Relaxed structures: Y4Sb3Bi

One point defect at a time was put into Y4Sb3Bi: Y vacancy (next to 6 Sb); Sb-on-Bi antisite; Bi interstitial. The perfect cell has 32 atoms. Its lattice was held, and the atoms relaxed.

Y4Sb3Bi (Pm-3m), relaxed in r2SCAN+rVV10:
{"group": "Pm-3m", "cell": {"a": 6.203}, "sites": [["Bi", "1b", 0.5, 0.5, 0.5], ["Sb", "3d", 0, 0, 0.5], ["Y", "1a", 0, 0, 0], ["Y", "3c", 0, 0.5, 0.5]]}

A neutral Y vacancy (next to 6 Sb) in Y4Sb3Bi (Pm-3m), 32-atom cell, spin-polarized, relaxed in r2SCAN:
{"group": "Im-3m", "cell": {"a": 12.472}, "sites": [["Bi", "8c", 0.25, 0.25, 0.25], ["Sb", "12d", 0, 0.25, 0.5], ["Sb", "12e", 0, 0, 0.2502], ["Y", "6b", 0, 0, 0.5], ["Y", "24h", 0, 0.2479, 0.2479]]}

A neutral Y vacancy (next to 6 Sb) in Y4Sb3Bi (Pm-3m), 32-atom cell, spin-polarized, relaxed in PBEsol:
{"group": "Im-3m", "cell": {"a": 12.286}, "sites": [["Bi", "8c", 0.25, 0.25, 0.25], ["Sb", "12d", 0, 0.25, 0.5], ["Sb", "12e", 0, 0, 0.2473], ["Y", "6b", 0, 0, 0.5], ["Y", "24h", 0, 0.2484, 0.2484]]}

A neutral Y vacancy (next to 6 Sb) in Y4Sb3Bi (Pm-3m), 32-atom cell, spin-polarized, relaxed in r2SCAN+rVV10:
{"group": "Im-3m", "cell": {"a": 12.406}, "sites": [["Bi", "8c", 0.25, 0.25, 0.25], ["Sb", "12d", 0, 0.25, 0.5], ["Sb", "12e", 0, 0, 0.249], ["Y", "6b", 0, 0, 0.5], ["Y", "24h", 0, 0.248, 0.248]]}

A neutral Sb-on-Bi antisite in Y4Sb3Bi (Pm-3m), 32-atom cell, relaxed in r2SCAN:
{"group": "Im-3m", "cell": {"a": 12.472}, "sites": [["Bi", "6b", 0, 0, 0.5], ["Sb", "2a", 0, 0, 0], ["Sb", "24h", 0, 0.2499, 0.2499], ["Y", "8c", 0.25, 0.25, 0.25], ["Y", "12d", 0, 0.25, 0.5], ["Y", "12e", 0, 0, 0.248]]}

A neutral Sb-on-Bi antisite in Y4Sb3Bi (Pm-3m), 32-atom cell, relaxed in PBEsol:
{"group": "Im-3m", "cell": {"a": 12.286}, "sites": [["Bi", "6b", 0, 0, 0.5], ["Sb", "2a", 0, 0, 0], ["Sb", "24h", 0, 0.2499, 0.2499], ["Y", "8c", 0.25, 0.25, 0.25], ["Y", "12d", 0, 0.25, 0.5], ["Y", "12e", 0, 0, 0.2477]]}

A neutral Sb-on-Bi antisite in Y4Sb3Bi (Pm-3m), 32-atom cell, relaxed in r2SCAN+rVV10:
{"group": "Im-3m", "cell": {"a": 12.406}, "sites": [["Bi", "6b", 0, 0, 0.5], ["Sb", "2a", 0, 0, 0], ["Sb", "24h", 0, 0.2499, 0.2499], ["Y", "8c", 0.25, 0.25, 0.25], ["Y", "12d", 0, 0.25, 0.5], ["Y", "12e", 0, 0, 0.248]]}

A neutral Bi interstitial in Y4Sb3Bi (Pm-3m), 32-atom cell, relaxed in r2SCAN:
33
Lattice="6.2362 6.2362 6.2362 -6.2362 6.2362 -6.2362 -6.2362 6.2362 6.2362" pbc="T T T"
Sb -6.053 6.167 -3.281
Sb -7.463 7.466 -1.227
Y -3.059 3.147 -0.023
Sb -2.954 6.301 0.029
Y -0.002 6.319 0.003
Y -2.988 9.406 0.033
Sb 0.031 9.431 0.034
Y -9.431 9.516 -0.011
Bi -6.061 9.589 0.176
Y -5.809 5.952 0.427
Bi -3.216 3.313 3.02
Y -0.011 3.28 3.041
Y -3.208 12.575 3.028
Sb 0.04 6.313 3.133
Bi -9.315 9.409 3.104
Y 0.039 9.364 3.148
Sb -6.225 12.524 3.126
Bi 3.104 3.173 3.157
Y 3.153 6.294 3.21
Y -3.049 6.357 3.188
Y -6.204 9.406 3.248
Bi -3.08 9.464 3.156
Y -9.263 12.531 3.153
Y -6.259 15.619 3.177
Sb -6.207 6.301 3.283
Y -6.233 6.319 6.234
Sb 3.126 6.287 6.248
Y -0.001 6.374 6.235
Sb -3.103 6.313 6.276
Sb 0.023 9.327 6.26
Sb -6.202 9.431 6.267
Y -3.089 9.364 6.275
Sb -3.281 12.404 6.419

A neutral Bi interstitial in Y4Sb3Bi (Pm-3m), 32-atom cell, relaxed in PBEsol:
33
Lattice="6.143 6.143 6.143 -6.143 6.143 -6.143 -6.143 6.143 6.143" pbc="T T T"
Sb -5.961 6.067 -3.196
Sb -7.413 7.457 -1.27
Y -0.005 0.085 0.006
Y -3.011 3.092 -0.016
Sb -2.919 6.189 0.043
Y -2.93 9.244 0.023
Sb 0.028 9.294 0.046
Y -9.308 9.398 0.024
Bi -5.95 9.433 0.193
Y -5.779 5.899 0.364
Bi -3.165 3.258 2.978
Y 0.024 3.255 2.978
Y -3.174 12.348 2.969
Bi 3.071 3.13 3.103
Sb 0.053 6.229 3.076
Y -3.002 6.253 3.141
Y 0.03 9.219 3.117
Bi -9.183 9.273 3.071
Bi -3.042 9.306 3.101
Y -9.12 12.347 3.124
Sb -6.138 12.319 3.071
Y -6.159 15.378 3.132
Sb -6.1 6.189 3.224
Y 3.124 6.204 3.166
Y -6.119 9.244 3.213
Sb 3.071 6.176 6.148
Y -0.011 6.278 6.132
Y -6.137 12.371 6.138
Sb -3.067 6.229 6.196
Y -3.026 9.219 6.172
Sb 0.036 9.189 6.179
Sb -6.097 9.294 6.17
Sb -3.196 12.21 6.325

A neutral Bi interstitial in Y4Sb3Bi (Pm-3m), 32-atom cell, relaxed in r2SCAN+rVV10:
33
Lattice="6.203 6.203 6.203 -6.203 6.203 -6.203 -6.203 6.203 6.203" pbc="T T T"
Sb -6.019 6.134 -3.259
Y -3.044 3.132 -0.021
Sb -2.939 6.267 0.031
Y -0.001 6.286 0.002
Y -2.975 9.355 0.035
Sb 0.029 9.382 0.037
Y -9.381 9.467 -0.005
Bi -6.028 9.532 0.175
Y -5.79 5.933 0.413
Bi -3.198 3.295 3.005
Y -0.005 3.264 3.025
Y -3.196 12.5 3.007
Bi 3.089 3.155 3.143
Sb 0.042 6.28 3.115
Y 0.04 9.313 3.135
Bi -9.263 9.358 3.089
Bi -3.06 9.412 3.143
Y -9.214 12.463 3.14
Sb -6.195 12.457 3.11
Y -3.034 6.322 3.169
Y 3.14 6.26 3.192
Y -6.168 9.355 3.228
Y -6.224 15.538 3.159
Sb -6.172 6.267 3.264
Sb -1.237 13.637 4.965
Y -6.201 6.286 6.202
Sb -3.088 6.28 6.245
Y -0.001 6.335 6.202
Sb 3.11 6.254 6.211
Y -3.068 9.313 6.243
Sb 0.025 9.279 6.228
Sb -6.166 9.382 6.232
Sb -3.259 12.337 6.387
